Computed properties of In2Sc3Ga2N7 (I4mm)

This crystal was built from Y2Sc3Ga2N7 (I4mm; itself made from ScN by substitution) by replacing Y by In.

We optimised the atoms and lattice with plane-wave r2SCAN in VASP, keeping the symmetry. For comparison we relaxed it with PBEsol (VASP) and the machine-learned potential MACE-MPA-0.

Computing times, on virtual CPUs of a shared Intel Xeon server
Method | k-points | One run
r2SCAN (VASP) | 10×10×10 | 3.5 min on 12 CPUs
PBEsol (VASP) | 10×10×10 | 3.2 min on 8 CPUs
MS0 (VASP) | 10×10×10 | 8.4 min on 4 CPUs
MACE-MPA-0 | n/a | under 1 s on 1 CPU
One run is the wall time to compute the 14-atom cell from scratch, at fixed geometry with those k-points, plus any analysis of its bands, orbitals and charges, which differs between methods.

A machine-learned potential finds that this structure, once disturbed, distorts and gains at least 11 meV per atom.

data_In2Sc3Ga2N7
_symmetry_space_group_name_H-M 'I4mm'
_symmetry_Int_Tables_number 107
_cell_length_a 3.185
_cell_length_b 3.185
_cell_length_c 31.344
_cell_angle_alpha 90
_cell_angle_beta 90
_cell_angle_gamma 90
loop_
_atom_site_label
_atom_site_fract_x
_atom_site_fract_y
_atom_site_fract_z
N1 0 0 0.0757
N2 0 0 0.6471
N3 0 0 0.2157
N4 0 0 0.784
N5 0 0 0.3533
N6 0 0 0.9217
N7 0 0 0.5004
Sc1 0 0 0.5753
Sc2 0 0 0.1479
Sc3 0 0 0.2848
Ga1 0 0 0.716
Ga2 0 0 0.8532
In1 0 0 0.0007
In2 0 0 0.424

Property | r2SCAN | PBEsol | MACE-MPA-0
Band gap (eV) | 0.61 | 0.11 | n/a
Formation energy (eV/atom) | −0.924 | −0.839 | −0.707
Volume per atom (Å³) | 11.35 | 11.21 | 11.57
Harmonic-mean electron mass (m_e) | 0.318 | n/a | n/a
Harmonic-mean hole mass (m_e) | 0.66 | n/a | n/a

In r2SCAN the gap is indirect; the valence edge is mainly N p; the conduction edge is mainly Sc d.

At 0 K, MACE-MPA-0 finds it unstable, with imaginary vibration at the zone centre (down to 172i cm⁻¹).